Relaxed structures: CuInO2

The crystal structure of CuInO2 was changed from P4mm to P63/mmc or Pna21. The composition was held, and the atoms and the lattice relaxed within each structure's symmetry.

CuInO2 (Pna21), relaxed in PBE (VASP):
{"group": "Pna2_1", "cell": {"a": 6.657, "b": 6.646, "c": 6.424}, "sites": [["Cu", "4a", 0.0641, 0.3827, 0.4213], ["In", "4a", 0.0688, 0.1252, 0.0376], ["O", "4a", 0.0427, 0.1124, 0.3617], ["O", "4a", 0.1311, 0.6505, 0.4422]]}
